Relaxed structures: In2NP

In In2NP, one N atom in 7 was replaced by C or S. All runs used one cell of 28 atoms, in which the atoms and the lattice relaxed.

C substituting for N in In2NP (R3m), 1 in 7, relaxed in r2SCAN (VASP):
{"group": "R3", "cell": {"a": 10.094, "c": 19.4}, "sites": [["C", "3a", 0, 0, 0.8751], ["In", "3a", 0, 0, 0.5103], ["In", "3a", 0, 0, 0.9871], ["In", "9b", 0.048, 0.2388, 0.1772], ["In", "9b", 0.0484, 0.2378, 0.6534], ["In", "9b", 0.1442, 0.7167, 0.9859], ["In", "9b", 0.1455, 0.7138, 0.5105], ["N", "9b", 0.0463, 0.2358, 0.5418], ["N", "9b", 0.1439, 0.7134, 0.8745], ["P", "3a", 0, 0, 0.3778], ["P", "9b", 0.0468, 0.238, 0.0459], ["P", "9b", 0.1411, 0.7155, 0.3773]]}

C substituting for N in In2NP (R3m), 1 in 7, relaxed in PBEsol (VASP):
{"group": "R3", "cell": {"a": 10.035, "c": 19.37}, "sites": [["C", "3a", 0, 0, 0.875], ["In", "3a", 0, 0, 0.5104], ["In", "3a", 0, 0, 0.9867], ["In", "9b", 0.0479, 0.2389, 0.1774], ["In", "9b", 0.0485, 0.2377, 0.6531], ["In", "9b", 0.1442, 0.7167, 0.9855], ["In", "9b", 0.1455, 0.7138, 0.5107], ["N", "9b", 0.0466, 0.236, 0.5416], ["N", "9b", 0.1438, 0.7134, 0.8742], ["P", "3a", 0, 0, 0.3781], ["P", "9b", 0.0468, 0.2379, 0.0462], ["P", "9b", 0.1411, 0.7158, 0.3779]]}

S substituting for N in In2NP (R3m), 1 in 7, relaxed in r2SCAN (VASP):
{"group": "R3", "cell": {"a": 10.357, "c": 19.192}, "sites": [["In", "3a", 0, 0, 0.0054], ["In", "3a", 0, 0, 0.5109], ["In", "9b", 0.0412, 0.2377, 0.1777], ["In", "9b", 0.049, 0.2386, 0.6557], ["In", "9b", 0.1109, 0.7221, 0.506], ["In", "9b", 0.1435, 0.7116, 0.987], ["N", "9b", 0.0455, 0.2318, 0.5421], ["N", "9b", 0.1427, 0.7061, 0.8737], ["P", "3a", 0, 0, 0.3764], ["P", "9b", 0.051, 0.2465, 0.0444], ["P", "9b", 0.1421, 0.7153, 0.3748], ["S", "3a", 0, 0, 0.8732]]}

S substituting for N in In2NP (R3m), 1 in 7, relaxed in PBEsol (VASP):
{"group": "R3", "cell": {"a": 10.306, "c": 19.129}, "sites": [["In", "3a", 0, 0, 0.4889], ["In", "3a", 0, 0, 0.9948], ["In", "9b", 0.0444, 0.8099, 0.6798], ["In", "9b", 0.0554, 0.7778, 0.1604], ["In", "9b", 0.137, 0.4291, 0.4889], ["In", "9b", 0.1436, 0.4278, 0.0111], ["N", "9b", 0.0394, 0.8097, 0.7932], ["N", "9b", 0.1466, 0.4349, 0.1247], ["P", "3a", 0, 0, 0.6232], ["P", "9b", 0.0486, 0.8091, 0.2916], ["P", "9b", 0.1378, 0.4195, 0.6221], ["S", "3a", 0, 0, 0.1271]]}
